Relaxed structures: WMoGeSi3

Films of WMoGeSi3 with (010) faces were cut to different thicknesses. Each has the bulk's composition, and bare surfaces. Indices refer to the conventional cell of the ordered crystal (Amm2). The in-plane lattice was held at the bulk's, and all atoms relaxed.

WMoGeSi3 (Amm2), relaxed in PBEsol (GPAW):
{"group": "Amm2", "cell": {"a": 4.56, "b": 4.567, "c": 7.92}, "sites": [["Ge", "2a", 0, 0, 0.6657], ["Mo", "2b", 0.5, 0, 0.4964], ["Si", "2a", 0, 0, 0.335], ["Si", "2b", 0.5, 0, 0.1646], ["Si", "2b", 0.5, 0, 0.8378], ["W", "2a", 0, 0, 0.0005]]}

The (010) surface of WMoGeSi3 (Amm2), 4.6 Å film, relaxed in PBEsol (GPAW):
12
Lattice="7.9202 0 0 0 4.5603 0 0 0 15.2836" pbc="T T F"
Ge 1.334 0 6.176
Si 6.542 0 6.39
Mo 7.881 2.28 6.496
Si 2.741 2.28 6.554
Si 5.237 2.28 6.628
W 3.986 0 6.812
W 0.026 0 8.472
Si 1.277 2.28 8.656
Si 6.701 2.28 8.729
Mo 3.921 2.28 8.788
Si 2.581 0 8.894
Ge 5.294 0 9.108

The (010) surface of WMoGeSi3 (Amm2), 6.9 Å film, relaxed in PBEsol (GPAW):
18
Lattice="7.9202 0 0 0 4.5603 0 0 0 17.5672" pbc="T T F"
Ge 1.264 0 6.306
Si 6.607 0 6.504
Si 2.706 2.28 6.517
Si 5.256 2.28 6.518
W 3.968 0 6.631
Mo 7.886 2.28 6.642
W 0.036 0 8.784
Si 2.64 0 8.784
Ge 5.293 0 8.784
Si 1.306 2.28 8.784
Mo 3.954 2.28 8.784
Si 6.641 2.28 8.784
W 3.968 0 10.936
Mo 7.886 2.28 10.925
Si 5.256 2.28 11.049
Si 6.607 0 11.063
Si 2.706 2.28 11.05
Ge 1.264 0 11.261

The (010) surface of WMoGeSi3 (Amm2), 9.1 Å film, relaxed in PBEsol (GPAW):
24
Lattice="7.9202 0 0 0 4.5603 0 0 0 19.8508" pbc="T T F"
Ge 1.254 0 6.295
Si 6.592 0 6.488
Si 2.747 2.28 6.5
Si 5.245 2.28 6.548
W 3.981 0 6.625
Mo 7.87 2.28 6.617
Si 2.646 0 8.737
Si 1.316 2.28 8.738
W 0.018 0 8.762
Ge 5.284 0 8.808
Mo 3.943 2.28 8.841
Si 6.627 2.28 8.784
Ge 1.324 0 11.043
Mo 7.903 2.28 11.01
W 3.978 0 11.088
Si 6.606 0 11.114
Si 2.667 2.28 11.067
Si 5.276 2.28 11.113
W 0.021 0 13.225
Mo 3.909 2.28 13.233
Si 1.285 2.28 13.303
Si 2.632 0 13.362
Si 6.707 2.28 13.35
Ge 5.214 0 13.556
